Relaxed structures: BN

In a sheet of BN, every N atom was replaced by P, As or Sb. Each began in the structure of BN, and the atoms and the in-plane lattice relaxed within its symmetry.

A sheet of BSb, relaxed in PBEsol (GPAW):
2
Lattice="3.6945 0 0 -1.8473 3.1996 0 0 0 13" pbc="T T F"
B 0 0 6.5
Sb 0 2.133 6.5
